Relaxed structures: TaRh5

In TaRh5, every Rh atom was replaced by Cu or Au. Each began in the structure of TaRh5, and the atoms and the lattice relaxed within its symmetry.

TaRh5 (Cmmm), relaxed in SCAN+rVV10 (VASP):
{"group": "Cmmm", "cell": {"a": 3.83, "b": 11.418, "c": 3.839}, "sites": [["Rh", "2c", 0, 0.5, 0.5], ["Rh", "4i", 0, 0.337, 0], ["Rh", "4j", 0, 0.1682, 0.5], ["Ta", "2a", 0, 0, 0]]}

TaRh5 (Cmmm), relaxed in r2SCAN+D3(BJ)-ATM (our DFT code):
{"group": "Cmmm", "cell": {"a": 3.843, "b": 11.478, "c": 3.856}, "sites": [["Rh", "2c", 0, 0.5, 0.5], ["Rh", "4i", 0, 0.3373, 0], ["Rh", "4j", 0, 0.168, 0.5], ["Ta", "2a", 0, 0, 0]]}

TaCu5 (Cmmm), unstable to distortion according to a learned potential, relaxed in PBEsol (our DFT code):
{"group": "Cmmm", "cell": {"a": 3.914, "b": 10.956, "c": 3.516}, "sites": [["Cu", "2c", 0, 0.5, 0.5], ["Cu", "4i", 0, 0.3322, 0], ["Cu", "4j", 0, 0.1736, 0.5], ["Ta", "2a", 0, 0, 0]]}

TaCu5 (Cmmm), unstable to distortion according to a learned potential, relaxed in r2SCAN+D3(BJ)-ATM (our DFT code):
{"group": "Cmmm", "cell": {"a": 3.929, "b": 11.032, "c": 3.485}, "sites": [["Cu", "2c", 0, 0.5, 0.5], ["Cu", "4i", 0, 0.3321, 0], ["Cu", "4j", 0, 0.174, 0.5], ["Ta", "2a", 0, 0, 0]]}

TaAu5 (Cmmm), relaxed in PBEsol (our DFT code):
{"group": "Cmmm", "cell": {"a": 4.324, "b": 11.968, "c": 3.968}, "sites": [["Au", "2c", 0, 0.5, 0.5], ["Au", "4i", 0, 0.337, 0], ["Au", "4j", 0, 0.1632, 0.5], ["Ta", "2a", 0, 0, 0]]}

TaAu5 (Cmmm), relaxed in SCAN+rVV10 (VASP):
{"group": "Cmmm", "cell": {"a": 4.388, "b": 11.725, "c": 3.96}, "sites": [["Au", "2c", 0, 0.5, 0.5], ["Au", "4i", 0, 0.3375, 0], ["Au", "4j", 0, 0.1628, 0.5], ["Ta", "2a", 0, 0, 0]]}

TaAu5 (Cmmm), relaxed in r2SCAN+D3(BJ)-ATM (our DFT code):
{"group": "Cmmm", "cell": {"a": 4.397, "b": 11.963, "c": 3.978}, "sites": [["Au", "2c", 0, 0.5, 0.5], ["Au", "4i", 0, 0.3368, 0], ["Au", "4j", 0, 0.1624, 0.5], ["Ta", "2a", 0, 0, 0]]}

TaAu5 (Cmmm), relaxed in HSE06 (our DFT code):
{"group": "Cmmm", "cell": {"a": 4.424, "b": 12.089, "c": 3.935}, "sites": [["Au", "2c", 0, 0.5, 0.5], ["Au", "4i", 0, 0.3367, 0], ["Au", "4j", 0, 0.1622, 0.5], ["Ta", "2a", 0, 0, 0]]}

TaCu5 (Cmmm), held on the lattice of TaRh5, relaxed in r2SCAN (our DFT code):
{"group": "Cmmm", "cell": {"a": 3.85, "b": 11.5, "c": 3.862}, "sites": [["Cu", "2c", 0, 0.5, 0.5], ["Cu", "4i", 0, 0.3315, 0], ["Cu", "4j", 0, 0.1678, 0.5], ["Ta", "2a", 0, 0, 0]]}

TaCu5 (Cmmm), held on the lattice of TaRh5, relaxed in PBEsol (our DFT code):
{"group": "Cmmm", "cell": {"a": 3.832, "b": 11.452, "c": 3.838}, "sites": [["Cu", "2c", 0, 0.5, 0.5], ["Cu", "4i", 0, 0.3317, 0], ["Cu", "4j", 0, 0.1682, 0.5], ["Ta", "2a", 0, 0, 0]]}

TaCu5 (Cmmm), held on the lattice of TaRh5, relaxed in r2SCAN+D3(BJ)-ATM (our DFT code):
{"group": "Cmmm", "cell": {"a": 3.843, "b": 11.478, "c": 3.855}, "sites": [["Cu", "2c", 0, 0.5, 0.5], ["Cu", "4i", 0, 0.3314, 0], ["Cu", "4j", 0, 0.1679, 0.5], ["Ta", "2a", 0, 0, 0]]}
